Tetragonal LiCuSO4 from first principles

LiCuSO4 was modelled from LiAgSO4 (I-4) by replacing Ag by Cu.

How was it computed?
The geometry is from PBEsol (VASP, 520 eV cutoff) under symmetry constraints. Single-point runs followed with the hybrid HSE06 (Quantum ESPRESSO) and r2SCAN (Quantum ESPRESSO). Values from the machine-learned potential MACE-MPA-0 follow a separate relaxation.

Computing times, on virtual CPUs of a shared Intel Xeon server
Method | k-points | One run
PBEsol (VASP) | 6×6×6 | not given
r2SCAN (Quantum ESPRESSO) | 6×6×6 | 7.9 min on 4 CPUs
TASK (VASP) | 6×6×6 | not given
HSE06 (Quantum ESPRESSO) | 4×4×4 | 14 min on 16 CPUs
B1WC (VASP) | 3×3×3 | not given
RPA@r2SCAN (VASP) | n/a | not given
HSE06+BSE (VASP) | 7×7×7 | not given
MACE-MPA-0 | n/a | under 1 s on 1 CPU
One run is the wall time to compute the 7-atom cell from scratch, at fixed geometry with those k-points, plus any analysis of its bands, orbitals and charges, which differs between methods. Semilocal runs correct the energies, forces and stresses of B1WC (VASP) for a coarse k-mesh, and a single run's time leaves them out. The time of a method with +BSE in its name includes its semilocal bands and screening, but not the run whose gap it borrows. The RPA's time for a cell covers about twenty starts of its program, on the primitive cell and several k-meshes, which count as one run.

The formation energy's elemental references include the S8 molecule.

Where are the atoms?
The crystal is tetragonal (I-4). Its primitive cell in extended XYZ format, in Å:
7
Lattice="-2.3664 2.3664 3.7602 2.3664 -2.3664 3.7602 2.3664 2.3664 -3.7602" pbc="T T T"
Li 0 0 0
O -0.91 1.545 4.789
O 1.545 0.91 2.731
O 3.277 0.822 1.029
O 0.822 1.456 -1.029
S 2.366 0 1.88
Cu 0 0 3.76

Li has 4 O at 1.96 Å; Cu has 4 O at 2.07 Å; S has 4 O at 1.49 Å.

What does the calculation predict?
Property | Method and value
Band gap (eV) | PBEsol gives 1.62, HSE06 gives 3.86, r2SCAN gives 2.08
Formation energy (eV/atom) | PBEsol gives −1.440, MACE-MPA-0 gives −1.503
Volume per atom (Å³) | PBEsol gives 12.03, MACE-MPA-0 gives 12.80
Mean static permittivity | PBEsol gives 6.2
Bulk modulus (GPa) | PBEsol gives 55, MACE-MPA-0 gives 46
Harmonic-mean electron mass (m_e) | PBEsol gives 0.573, r2SCAN gives 0.551
Long-wavelength refractive index | PBEsol gives 1.70
Shear modulus (GPa) | PBEsol gives 15, MACE-MPA-0 gives 11

In PBEsol the gap is indirect; the valence edge is mainly Cu d. Excitons were added by the Bethe-Salpeter equation (HSE06+BSE, in VASP), on r2SCAN bands moved rigidly to the gap of HSE06. In tests, such excitons' binding energies lay 10 to 90% above those of published calculations. The ions are held still. In a polar crystal their screening weakens the real binding, at times severalfold if it is well under 1 eV. The equation's k-mesh and limited bands can put its refractive index 5% off, or 10% near the absorption edge. HSE06's gap is often 1 to 3 eV too narrow in a wide-gap crystal, and about 1 eV in a thin film, which puts the excitons too low by as much, and an index up to 15% too high. In HSE06+BSE, the lowest direct exciton's binding energy is 1.48 eV and the mean refractive index at 589 nm is 1.69. The binding energy counts from the smallest direct gap, and that exciton is dark or weak.

What is known of its stability?
At 0 K, PBEsol finds no imaginary vibration at the zone centre. The RPA's numerical error is about 5 meV per atom in a crystal with a clear gap and 15 in one without, or at times three times that, so it doesn't resolve smaller differences. In RPA@r2SCAN (VASP), at the PBEsol geometry and so with some strain energy, this crystal's formation energy from the elements is −1.511 eV/atom.